HfZr2Ti2N5 (I4mm)

The starting structure is that of TiN (Fm-3m), with 1/5 of the Ti replaced by Hf and 2/5 of the Ti replaced by Zr in one ordered arrangement.

The geometry is from PBEsol (our DFT code, 420 eV cutoff) under symmetry constraints. Values from the machine-learned potential SevenNet-l3i5 follow a separate relaxation.

Computing times, on virtual CPUs of a shared AMD EPYC server
Method | k-points | One run
PBEsol (our DFT code) | 11×11×11 | 80 s on 1 CPU
r2SCAN (VASP) | 11×11×11 | not given
HSE06 (our DFT code) | 10×10×10 | 60 s on 16 CPUs
SevenNet-l3i5 | n/a | under 1 s on 1 CPU
One run is the wall time to compute the 10-atom cell from scratch, at fixed geometry with those k-points, plus any analysis of its bands, orbitals and charges, which differs between methods.

The density of states is a broadened average over interpolated bands, and can be 20% or more from the value at the Fermi level itself.

Formation energy (eV/atom): PBEsol gives −1.861, SevenNet-l3i5 gives −1.704
Volume per atom (Å³): PBEsol gives 10.85, SevenNet-l3i5 gives 11.22
Bulk modulus (GPa): PBEsol gives 275, SevenNet-l3i5 gives 255
Density of states at E_F (states/eV per atom): PBEsol gives 0.39
Shear modulus (GPa): PBEsol gives 172, SevenNet-l3i5 gives 129
Debye temperature from elasticity (K): PBEsol gives 688, SevenNet-l3i5 gives 604
Highest phonon at Γ (cm⁻¹): PBEsol gives 636, SevenNet-l3i5 gives 573

It has no band gap in PBEsol, and the states at the Fermi level are mainly Ti d and Zr d. It has none in HSE06 either.

At 0 K, PBEsol finds no imaginary vibration at the zone centre, though SevenNet-l3i5 finds a vibration that is very soft or unstable.

data_HfZr2Ti2N5
_symmetry_space_group_name_H-M 'I4mm'
_symmetry_Int_Tables_number 107
_cell_length_a 3.134
_cell_length_b 3.134
_cell_length_c 22.103
_cell_angle_alpha 90
_cell_angle_beta 90
_cell_angle_gamma 90
loop_
_atom_site_label
_atom_site_fract_x
_atom_site_fract_y
_atom_site_fract_z
N1 0 0 0.9014
N2 0 0 0.2973
N3 0 0 0.7001
N4 0 0 0.0999
N5 0 0 0.5012
Ti1 0 0 0.0009
Ti2 0 0 0.1987
Zr1 0 0 0.4034
Zr2 0 0 0.6003
Hf1 0 0 0.7968